Relaxed structures: RuPtPdSi3

In RuPtPdSi3, every Ru atom was replaced by Co or Ir. Each began in the structure of RuPtPdSi3, and the atoms and the lattice relaxed within its symmetry.

RuPtPdSi3 (P4mm), unstable to distortion according to a learned potential, relaxed in LDA (VASP):
{"group": "P4mm", "cell": {"a": 2.977, "c": 9.018}, "sites": [["Pd", "1a", 0, 0, 0.3186], ["Pt", "1a", 0, 0, 0.6813], ["Ru", "1a", 0, 0, 0.0002], ["Si", "1b", 0.5, 0.5, 0.1572], ["Si", "1b", 0.5, 0.5, 0.5006], ["Si", "1b", 0.5, 0.5, 0.8421]]}

CoPtPdSi3 (P4mm), unstable to distortion according to a learned potential, relaxed in LDA (VASP):
{"group": "P4mm", "cell": {"a": 2.886, "c": 9.09}, "sites": [["Co", "1a", 0, 0, 0.0009], ["Pd", "1a", 0, 0, 0.3135], ["Pt", "1a", 0, 0, 0.686], ["Si", "1b", 0.5, 0.5, 0.1394], ["Si", "1b", 0.5, 0.5, 0.4996], ["Si", "1b", 0.5, 0.5, 0.8606]]}

IrPtPdSi3 (P4mm), unstable to distortion according to a learned potential, relaxed in LDA (VASP):
{"group": "P4mm", "cell": {"a": 2.964, "c": 9.281}, "sites": [["Ir", "1a", 0, 0, 0.0049], ["Pd", "1a", 0, 0, 0.3274], ["Pt", "1a", 0, 0, 0.6668], ["Si", "1b", 0.5, 0.5, 0.1628], ["Si", "1b", 0.5, 0.5, 0.5001], ["Si", "1b", 0.5, 0.5, 0.838]]}
